Relaxed structures: Na2MgZrSe4

Biaxial strain was applied to Na2MgZrSe4 in the (010) plane. Positive strain is tensile. Indices refer to the conventional cell of the ordered crystal (P2/m). On the hexagonal axes of the simpler crystal in which Mg and Zr aren't told apart, (010) is of the type {11-20}. The atoms and the rest of the lattice relaxed, so that the only stress is the imposed one.

Na2MgZrSe4 (P2/m), -0.5% biaxial strain in the (010) plane, relaxed in r2SCAN:
{"group": "P2/m", "cell": {"a": 6.786, "b": 3.946, "c": 7.199, "beta": 108.23}, "sites": [["Mg", "1f", 0, 0.5, 0.5], ["Na", "1a", 0, 0, 0], ["Na", "1e", 0.5, 0.5, 0], ["Se", "2m", 0.2439, 0, 0.718], ["Se", "2n", 0.2643, 0.5, 0.2768], ["Zr", "1g", 0.5, 0, 0.5]]}

Na2MgZrSe4 (P2/m), -0.5% biaxial strain in the (010) plane, relaxed in PBEsol:
{"group": "P2/m", "cell": {"a": 6.734, "b": 3.907, "c": 7.185, "beta": 108.12}, "sites": [["Mg", "1f", 0, 0.5, 0.5], ["Na", "1a", 0, 0, 0], ["Na", "1e", 0.5, 0.5, 0], ["Se", "2m", 0.2436, 0, 0.7178], ["Se", "2n", 0.2652, 0.5, 0.2775], ["Zr", "1g", 0.5, 0, 0.5]]}

Na2MgZrSe4 (P2/m), +0.5% biaxial strain in the (010) plane, relaxed in r2SCAN:
{"group": "P2/m", "cell": {"a": 6.854, "b": 3.926, "c": 7.271, "beta": 108.23}, "sites": [["Mg", "1f", 0, 0.5, 0.5], ["Na", "1a", 0, 0, 0], ["Na", "1e", 0.5, 0.5, 0], ["Se", "2m", 0.2441, 0, 0.7157], ["Se", "2n", 0.2656, 0.5, 0.2777], ["Zr", "1g", 0.5, 0, 0.5]]}

Na2MgZrSe4 (P2/m), +0.5% biaxial strain in the (010) plane, relaxed in PBEsol:
{"group": "P2/m", "cell": {"a": 6.801, "b": 3.887, "c": 7.257, "beta": 108.12}, "sites": [["Mg", "1f", 0, 0.5, 0.5], ["Na", "1a", 0, 0, 0], ["Na", "1e", 0.5, 0.5, 0], ["Se", "2m", 0.2439, 0, 0.7156], ["Se", "2n", 0.2663, 0.5, 0.2785], ["Zr", "1g", 0.5, 0, 0.5]]}

Na2MgZrSe4 (P2/m), +1% biaxial strain in the (010) plane, relaxed in r2SCAN:
{"group": "P2/m", "cell": {"a": 6.888, "b": 3.917, "c": 7.308, "beta": 108.23}, "sites": [["Mg", "1f", 0, 0.5, 0.5], ["Na", "1a", 0, 0, 0], ["Na", "1e", 0.5, 0.5, 0], ["Se", "2m", 0.2441, 0, 0.7145], ["Se", "2n", 0.2662, 0.5, 0.2782], ["Zr", "1g", 0.5, 0, 0.5]]}

Na2MgZrSe4 (P2/m), +1% biaxial strain in the (010) plane, relaxed in PBEsol:
{"group": "P2/m", "cell": {"a": 6.835, "b": 3.878, "c": 7.293, "beta": 108.12}, "sites": [["Mg", "1f", 0, 0.5, 0.5], ["Na", "1a", 0, 0, 0], ["Na", "1e", 0.5, 0.5, 0], ["Se", "2m", 0.244, 0, 0.7145], ["Se", "2n", 0.2669, 0.5, 0.2791], ["Zr", "1g", 0.5, 0, 0.5]]}

Na2MgZrSe4 (P2/m), +1% biaxial strain in the (010) plane, other dimensions held, relaxed in r2SCAN:
{"group": "P2/m", "cell": {"a": 6.888, "b": 3.936, "c": 7.308, "beta": 108.23}, "sites": [["Mg", "1f", 0, 0.5, 0.5], ["Na", "1a", 0, 0, 0], ["Na", "1e", 0.5, 0.5, 0], ["Se", "2m", 0.2441, 0, 0.7144], ["Se", "2n", 0.2665, 0.5, 0.2787], ["Zr", "1g", 0.5, 0, 0.5]]}

Na2MgZrSe4 (P2/m), +1% biaxial strain in the (010) plane, other dimensions held, relaxed in PBEsol:
{"group": "P2/m", "cell": {"a": 6.835, "b": 3.897, "c": 7.293, "beta": 108.12}, "sites": [["Mg", "1f", 0, 0.5, 0.5], ["Na", "1a", 0, 0, 0], ["Na", "1e", 0.5, 0.5, 0], ["Se", "2m", 0.2439, 0, 0.7143], ["Se", "2n", 0.2673, 0.5, 0.2796], ["Zr", "1g", 0.5, 0, 0.5]]}
